Relaxed structures: ZnGeN2

The amount of Al in ZnGeN2 was varied, by putting it in place of one Zn atom in cells of 36 and 16 atoms. In each cell the atoms and the lattice relaxed.

Al substituting for Zn in ZnGeN2 (P3m1), 11.1% Al, relaxed in PBE (GPAW):
{"group": "R3m", "cell": {"a": 9.689, "c": 15.943}, "sites": [["Al", "3a", 0, 0, 0.5608], ["Ge", "9b", 0.1097, 0.5548, 0.0495], ["Ge", "9b", 0.1106, 0.2212, 0.0482], ["Ge", "9b", 0.1107, 0.2215, 0.7148], ["N", "3a", 0, 0, 0.0938], ["N", "3a", 0, 0, 0.4341], ["N", "3a", 0, 0, 0.7593], ["N", "9b", 0.1054, 0.2107, 0.5991], ["N", "9b", 0.1109, 0.2218, 0.9345], ["N", "9b", 0.111, 0.222, 0.2694], ["N", "18c", 0.0001, 0.3351, 0.4262], ["Zn", "3a", 0, 0, 0.2259], ["Zn", "3a", 0, 0, 0.8914], ["Zn", "18c", 0.0013, 0.3339, 0.8919]]}

Al substituting for Zn in ZnGeN2 (P3m1), 25% Al, relaxed in PBE (GPAW):
16
Lattice="-3.2478 0.0025 -5.2641 3.2478 0.0025 -5.2641 3.2478 -5.632 0.0025" pbc="T T T"
N 1.624 -4.699 -8.582
N -0.01 -1.866 -8.465
Ge 1.624 -2.802 -7.807
Ge 0.012 0.004 -7.817
N 3.321 -5.583 -5.958
N 1.624 -2.822 -5.989
Zn 1.624 -4.684 -5.308
Al 4.872 -4.694 -5.344
Zn 0.012 -1.878 -5.302
Zn 3.235 -1.878 -5.302
N 1.624 -4.692 -3.221
N 0.01 -1.869 -3.201
Ge -0.012 0.001 -2.553
Ge 1.624 -2.82 -2.522
N 3.175 -5.586 -0.694
N 1.624 -2.905 -0.665
